Relaxed structures: Sc4NiCu3

One point defect at a time was put into Sc4NiCu3: Sc vacancy (8-fold site); Ni vacancy; Ni-on-Cu antisite (site 2 of 2). The perfect cell has 32 atoms. Its lattice was held, and the atoms relaxed.

Sc4NiCu3 (P4/mmm), relaxed in PBEsol:
{"group": "P4/mmm", "cell": {"a": 3.171, "c": 12.879}, "sites": [["Cu", "1d", 0.5, 0.5, 0.5], ["Cu", "2h", 0.5, 0.5, 0.2467], ["Ni", "1c", 0.5, 0.5, 0], ["Sc", "2g", 0, 0, 0.1184], ["Sc", "2g", 0, 0, 0.3735]]}

Sc4NiCu3 (P4/mmm), relaxed in r2SCAN+rVV10:
{"group": "P4/mmm", "cell": {"a": 3.188, "c": 12.925}, "sites": [["Cu", "1d", 0.5, 0.5, 0.5], ["Cu", "2h", 0.5, 0.5, 0.2465], ["Ni", "1c", 0.5, 0.5, 0], ["Sc", "2g", 0, 0, 0.1187], ["Sc", "2g", 0, 0, 0.3736]]}

A neutral Sc vacancy (8-fold site) in Sc4NiCu3 (P4/mmm), 32-atom cell, relaxed in r2SCAN:
{"group": "I4mm", "cell": {"a": 6.395, "c": 25.968}, "sites": [["Cu", "8c", 0.2237, 0.2237, 0.7522], ["Cu", "8c", 0.2317, 0.2317, 0.3749], ["Cu", "8c", 0.2473, 0.2473, 0.6226], ["Ni", "8c", 0.245, 0.245, 0.0008], ["Sc", "2a", 0, 0, 0.0622], ["Sc", "2a", 0, 0, 0.3004], ["Sc", "2a", 0, 0, 0.4423], ["Sc", "2a", 0, 0, 0.5604], ["Sc", "2a", 0, 0, 0.6841], ["Sc", "2a", 0, 0, 0.8178], ["Sc", "2a", 0, 0, 0.9406], ["Sc", "4b", 0, 0.5, 0.0596], ["Sc", "4b", 0, 0.5, 0.188], ["Sc", "4b", 0, 0.5, 0.3137], ["Sc", "4b", 0, 0.5, 0.4407]]}

A neutral Sc vacancy (8-fold site) in Sc4NiCu3 (P4/mmm), 32-atom cell, relaxed in PBEsol:
{"group": "I4mm", "cell": {"a": 6.342, "c": 25.758}, "sites": [["Cu", "8c", 0.2205, 0.2205, 0.752], ["Cu", "8c", 0.2268, 0.2268, 0.3743], ["Cu", "8c", 0.2446, 0.2446, 0.1239], ["Ni", "8c", 0.246, 0.246, 0.0006], ["Sc", "2a", 0, 0, 0.0604], ["Sc", "2a", 0, 0, 0.2973], ["Sc", "2a", 0, 0, 0.4433], ["Sc", "2a", 0, 0, 0.5617], ["Sc", "2a", 0, 0, 0.683], ["Sc", "2a", 0, 0, 0.8193], ["Sc", "2a", 0, 0, 0.94], ["Sc", "4b", 0, 0.5, 0.0599], ["Sc", "4b", 0, 0.5, 0.1885], ["Sc", "4b", 0, 0.5, 0.3138], ["Sc", "4b", 0, 0.5, 0.4406]]}

A neutral Sc vacancy (8-fold site) in Sc4NiCu3 (P4/mmm), 32-atom cell, relaxed in r2SCAN+rVV10:
{"group": "I4mm", "cell": {"a": 6.376, "c": 25.849}, "sites": [["Cu", "8c", 0.2233, 0.2233, 0.7519], ["Cu", "8c", 0.2308, 0.2308, 0.3747], ["Cu", "8c", 0.2482, 0.2482, 0.1233], ["Ni", "8c", 0.2461, 0.2461, 0.0007], ["Sc", "2a", 0, 0, 0.0614], ["Sc", "2a", 0, 0, 0.2994], ["Sc", "2a", 0, 0, 0.4425], ["Sc", "2a", 0, 0, 0.5612], ["Sc", "2a", 0, 0, 0.6836], ["Sc", "2a", 0, 0, 0.8179], ["Sc", "2a", 0, 0, 0.9402], ["Sc", "4b", 0, 0.5, 0.0599], ["Sc", "4b", 0, 0.5, 0.1882], ["Sc", "4b", 0, 0.5, 0.3137], ["Sc", "4b", 0, 0.5, 0.4406]]}

A neutral Ni vacancy in Sc4NiCu3 (P4/mmm), 32-atom cell, relaxed in r2SCAN:
{"group": "I4/mmm", "cell": {"a": 6.395, "c": 25.968}, "sites": [["Cu", "4d", 0, 0.5, 0.25], ["Cu", "4e", 0, 0, 0.1171], ["Cu", "4e", 0, 0, 0.2564], ["Cu", "4e", 0, 0, 0.3718], ["Cu", "8g", 0, 0.5, 0.1226], ["Ni", "2a", 0, 0, 0], ["Ni", "4c", 0, 0.5, 0], ["Sc", "16m", 0.2469, 0.2469, 0.1866], ["Sc", "16m", 0.2486, 0.2486, 0.4414]]}

A neutral Ni vacancy in Sc4NiCu3 (P4/mmm), 32-atom cell, relaxed in PBEsol:
{"group": "I4/mmm", "cell": {"a": 6.342, "c": 25.758}, "sites": [["Cu", "4d", 0, 0.5, 0.25], ["Cu", "4e", 0, 0, 0.1174], ["Cu", "4e", 0, 0, 0.2561], ["Cu", "4e", 0, 0, 0.3719], ["Cu", "8g", 0, 0.5, 0.1227], ["Ni", "2a", 0, 0, 0], ["Ni", "4c", 0, 0.5, 0], ["Sc", "16m", 0.2468, 0.2468, 0.1866], ["Sc", "16m", 0.2485, 0.2485, 0.4413]]}

A neutral Ni vacancy in Sc4NiCu3 (P4/mmm), 32-atom cell, relaxed in r2SCAN+rVV10:
{"group": "I4/mmm", "cell": {"a": 6.376, "c": 25.849}, "sites": [["Cu", "4d", 0, 0.5, 0.25], ["Cu", "4e", 0, 0, 0.117], ["Cu", "4e", 0, 0, 0.2564], ["Cu", "4e", 0, 0, 0.3717], ["Cu", "8g", 0, 0.5, 0.1226], ["Ni", "2a", 0, 0, 0], ["Ni", "4c", 0, 0.5, 0], ["Sc", "16m", 0.2467, 0.2467, 0.1866], ["Sc", "16m", 0.2482, 0.2482, 0.4413]]}

A neutral Ni-on-Cu antisite (site 2 of 2) in Sc4NiCu3 (P4/mmm), 32-atom cell, relaxed in r2SCAN:
{"group": "I4mm", "cell": {"a": 6.395, "c": 25.968}, "sites": [["Cu", "2a", 0, 0, 0.1265], ["Cu", "2a", 0, 0, 0.4999], ["Cu", "2a", 0, 0, 0.6272], ["Cu", "2a", 0, 0, 0.873], ["Cu", "2a", 0, 0, 0.9994], ["Cu", "4b", 0, 0.5, 0.1268], ["Cu", "4b", 0, 0.5, 0.373], ["Cu", "4b", 0, 0.5, 0.4994], ["Ni", "2a", 0, 0, 0.2505], ["Ni", "2a", 0, 0, 0.3739], ["Ni", "2a", 0, 0, 0.7501], ["Ni", "4b", 0, 0.5, 0.2506], ["Sc", "8c", 0.2473, 0.2473, 0.4356], ["Sc", "8c", 0.2477, 0.2477, 0.3102], ["Sc", "8c", 0.25, 0.25, 0.063], ["Sc", "8c", 0.25, 0.25, 0.6911]]}

A neutral Ni-on-Cu antisite (site 2 of 2) in Sc4NiCu3 (P4/mmm), 32-atom cell, relaxed in PBEsol:
{"group": "I4mm", "cell": {"a": 6.342, "c": 25.758}, "sites": [["Cu", "2a", 0, 0, 0.1269], ["Cu", "2a", 0, 0, 0.5004], ["Cu", "2a", 0, 0, 0.6266], ["Cu", "2a", 0, 0, 0.8731], ["Cu", "2a", 0, 0, 0.999], ["Cu", "4b", 0, 0.5, 0.1267], ["Cu", "4b", 0, 0.5, 0.3731], ["Cu", "4b", 0, 0.5, 0.4994], ["Ni", "2a", 0, 0, 0.2499], ["Ni", "2a", 0, 0, 0.374], ["Ni", "2a", 0, 0, 0.7505], ["Ni", "4b", 0, 0.5, 0.2506], ["Sc", "8c", 0.2472, 0.2472, 0.4356], ["Sc", "8c", 0.2476, 0.2476, 0.3101], ["Sc", "8c", 0.2497, 0.2497, 0.0631], ["Sc", "8c", 0.2497, 0.2497, 0.6911]]}

A neutral Ni-on-Cu antisite (site 2 of 2) in Sc4NiCu3 (P4/mmm), 32-atom cell, relaxed in r2SCAN+rVV10:
{"group": "I4mm", "cell": {"a": 6.376, "c": 25.849}, "sites": [["Cu", "2a", 0, 0, 0.1266], ["Cu", "2a", 0, 0, 0.4999], ["Cu", "2a", 0, 0, 0.6272], ["Cu", "2a", 0, 0, 0.873], ["Cu", "2a", 0, 0, 0.9993], ["Cu", "4b", 0, 0.5, 0.1268], ["Cu", "4b", 0, 0.5, 0.373], ["Cu", "4b", 0, 0.5, 0.4994], ["Ni", "2a", 0, 0, 0.2505], ["Ni", "2a", 0, 0, 0.3738], ["Ni", "2a", 0, 0, 0.7502], ["Ni", "4b", 0, 0.5, 0.2506], ["Sc", "8c", 0.2474, 0.2474, 0.4357], ["Sc", "8c", 0.2478, 0.2478, 0.3103], ["Sc", "8c", 0.2499, 0.2499, 0.063], ["Sc", "8c", 0.2499, 0.2499, 0.691]]}
